Relaxed structures: BaSrTe2

A uniaxial stress strained BaSrTe2 along [001]. Positive strain is tensile. The atoms and the rest of the lattice relaxed, so that the only stress is the imposed one.

BaSrTe2 (P4/mmm), -2% uniaxial strain along [001], relaxed in r2SCAN (VASP):
{"group": "P4/mmm", "cell": {"a": 4.892, "c": 6.763}, "sites": [["Ba", "1a", 0, 0, 0], ["Sr", "1d", 0.5, 0.5, 0.5], ["Te", "1b", 0, 0, 0.5], ["Te", "1c", 0.5, 0.5, 0]]}

BaSrTe2 (P4/mmm), -2% uniaxial strain along [001], relaxed in PBEsol (Quantum ESPRESSO):
{"group": "P4/mmm", "cell": {"a": 4.815, "c": 6.658}, "sites": [["Ba", "1a", 0, 0, 0], ["Sr", "1d", 0.5, 0.5, 0.5], ["Te", "1b", 0, 0, 0.5], ["Te", "1c", 0.5, 0.5, 0]]}

BaSrTe2 (P4/mmm), -2% uniaxial strain along [001], relaxed in WC (SIESTA):
{"group": "P4/mmm", "cell": {"a": 4.811, "c": 6.656}, "sites": [["Ba", "1a", 0, 0, 0], ["Sr", "1d", 0.5, 0.5, 0.5], ["Te", "1b", 0, 0, 0.5], ["Te", "1c", 0.5, 0.5, 0]]}

BaSrTe2 (P4/mmm), -1% uniaxial strain along [001], relaxed in r2SCAN (VASP):
{"group": "P4/mmm", "cell": {"a": 4.886, "c": 6.832}, "sites": [["Ba", "1a", 0, 0, 0], ["Sr", "1d", 0.5, 0.5, 0.5], ["Te", "1b", 0, 0, 0.5], ["Te", "1c", 0.5, 0.5, 0]]}

BaSrTe2 (P4/mmm), -1% uniaxial strain along [001], relaxed in PBEsol (Quantum ESPRESSO):
{"group": "P4/mmm", "cell": {"a": 4.81, "c": 6.726}, "sites": [["Ba", "1a", 0, 0, 0], ["Sr", "1d", 0.5, 0.5, 0.5], ["Te", "1b", 0, 0, 0.5], ["Te", "1c", 0.5, 0.5, 0]]}

BaSrTe2 (P4/mmm), -1% uniaxial strain along [001], relaxed in WC (SIESTA):
{"group": "P4/mmm", "cell": {"a": 4.807, "c": 6.724}, "sites": [["Ba", "1a", 0, 0, 0], ["Sr", "1d", 0.5, 0.5, 0.5], ["Te", "1b", 0, 0, 0.5], ["Te", "1c", 0.5, 0.5, 0]]}

BaSrTe2 (P4/mmm), +1% uniaxial strain along [001], relaxed in r2SCAN (VASP):
{"group": "P4/mmm", "cell": {"a": 4.875, "c": 6.97}, "sites": [["Ba", "1a", 0, 0, 0], ["Sr", "1d", 0.5, 0.5, 0.5], ["Te", "1b", 0, 0, 0.5], ["Te", "1c", 0.5, 0.5, 0]]}

BaSrTe2 (P4/mmm), +1% uniaxial strain along [001], relaxed in PBEsol (Quantum ESPRESSO):
{"group": "P4/mmm", "cell": {"a": 4.8, "c": 6.862}, "sites": [["Ba", "1a", 0, 0, 0], ["Sr", "1d", 0.5, 0.5, 0.5], ["Te", "1b", 0, 0, 0.5], ["Te", "1c", 0.5, 0.5, 0]]}

BaSrTe2 (P4/mmm), +1% uniaxial strain along [001], relaxed in WC (SIESTA):
{"group": "P4/mmm", "cell": {"a": 4.798, "c": 6.86}, "sites": [["Ba", "1a", 0, 0, 0], ["Sr", "1d", 0.5, 0.5, 0.5], ["Te", "1b", 0, 0, 0.5], ["Te", "1c", 0.5, 0.5, 0]]}

BaSrTe2 (P4/mmm), +2% uniaxial strain along [001], relaxed in r2SCAN (VASP):
{"group": "P4/mmm", "cell": {"a": 4.869, "c": 7.039}, "sites": [["Ba", "1a", 0, 0, 0], ["Sr", "1d", 0.5, 0.5, 0.5], ["Te", "1b", 0, 0, 0.5], ["Te", "1c", 0.5, 0.5, 0]]}

BaSrTe2 (P4/mmm), +2% uniaxial strain along [001], relaxed in PBEsol (Quantum ESPRESSO):
{"group": "P4/mmm", "cell": {"a": 4.795, "c": 6.93}, "sites": [["Ba", "1a", 0, 0, 0], ["Sr", "1d", 0.5, 0.5, 0.5], ["Te", "1b", 0, 0, 0.5], ["Te", "1c", 0.5, 0.5, 0]]}

BaSrTe2 (P4/mmm), +2% uniaxial strain along [001], relaxed in WC (SIESTA):
{"group": "P4/mmm", "cell": {"a": 4.794, "c": 6.928}, "sites": [["Ba", "1a", 0, 0, 0], ["Sr", "1d", 0.5, 0.5, 0.5], ["Te", "1b", 0, 0, 0.5], ["Te", "1c", 0.5, 0.5, 0]]}

BaSrTe2 (P4/mmm), +2% uniaxial strain along [001], other dimensions held, relaxed in r2SCAN (VASP):
{"group": "P4/mmm", "cell": {"a": 4.88, "c": 7.039}, "sites": [["Ba", "1a", 0, 0, 0], ["Sr", "1d", 0.5, 0.5, 0.5], ["Te", "1b", 0, 0, 0.5], ["Te", "1c", 0.5, 0.5, 0]]}

BaSrTe2 (P4/mmm), +2% uniaxial strain along [001], other dimensions held, relaxed in PBEsol (Quantum ESPRESSO):
{"group": "P4/mmm", "cell": {"a": 4.805, "c": 6.93}, "sites": [["Ba", "1a", 0, 0, 0], ["Sr", "1d", 0.5, 0.5, 0.5], ["Te", "1b", 0, 0, 0.5], ["Te", "1c", 0.5, 0.5, 0]]}

BaSrTe2 (P4/mmm), +2% uniaxial strain along [001], other dimensions held, relaxed in WC (SIESTA):
{"group": "P4/mmm", "cell": {"a": 4.803, "c": 6.928}, "sites": [["Ba", "1a", 0, 0, 0], ["Sr", "1d", 0.5, 0.5, 0.5], ["Te", "1b", 0, 0, 0.5], ["Te", "1c", 0.5, 0.5, 0]]}
